Ca3InGa (Cmcm)

The starting structure is a calculated one from the Alexandria database (agm005816130).

How was it computed?
Our DFT code relaxed the cell in r2SCAN, with our DFT code's soft PAW datasets, plane waves to 500 eV, Gaussian smearing of 0.1 eV. That geometry also served for the hybrid HSE06 (our DFT code). A copy was also relaxed with PBEsol (our DFT code).

Computing times, on virtual CPUs of a shared AMD EPYC server
Method | k-points | One run
r2SCAN (our DFT code) | 6×6×6 | 2 min on 1 CPU
r2SCAN (VASP) | 6×6×6 | not given
PBEsol (our DFT code) | 6×6×6 | 56 s on 1 CPU
HLE17 (VASP) | 6×6×6 | not given
r2SCAN+D4 (our DFT code) | 6×6×6 | 66 s on 1 CPU
HSE06 (our DFT code) | 6×6×6 | 2.3 min on 8 CPUs
HSEsol (our DFT code) | 6×6×6 | 2.9 min on 8 CPUs
One run is the wall time to compute the 10-atom cell from scratch, at fixed geometry with those k-points, plus any analysis of its bands, orbitals and charges, which differs between methods.

HSE06 tends to make a metal's bands too wide and its moments too large, so a GGA is often nearer to measurement. The density of states is a broadened average over interpolated bands, and can be 20% or more from the value at the Fermi level itself.

Where are the atoms?
The crystal is orthorhombic (Cmcm). Its primitive cell in JSON:
{"lattice_angstrom": [[0.0, 0.0, -5.3276], [-5.3291, 0.0, 0.0], [-2.6646, 10.4469, 0.0]], "species": ["Ca", "Ca", "Ca", "Ca", "Ca", "Ca", "Ga", "Ga", "In", "In"], "fractional": [[0.75, 0.9267, 0.1467], [0.25, 0.0733, 0.8533], [0.75, 0.7499, 0.5002], [0.25, 0.2501, 0.4998], [0.75, 0.573, 0.8541], [0.25, 0.427, 0.1459], [0.75, 0.1566, 0.6867], [0.25, 0.8434, 0.3133], [0.75, 0.3417, 0.3166], [0.25, 0.6583, 0.6834]]}

What does the calculation predict?
Property | r2SCAN | HSE06 | PBEsol
Formation energy (eV/atom) | −0.431 | n/a | −0.391
Volume per atom (Å³) | 29.66 | n/a | 28.52
Bulk modulus (GPa) | n/a | n/a | 31
Density of states at E_F (states/eV per atom) | 0.46 | 0.38 | 0.53
Highest phonon at Γ (cm⁻¹) | n/a | n/a | 196

It has no band gap in r2SCAN, and the states at the Fermi level are mainly In p, Ga p and Ca d. It has none in HSE06 or HSEsol either.

What is known of its stability?
At 0 K, PBEsol finds no imaginary vibration at the zone centre.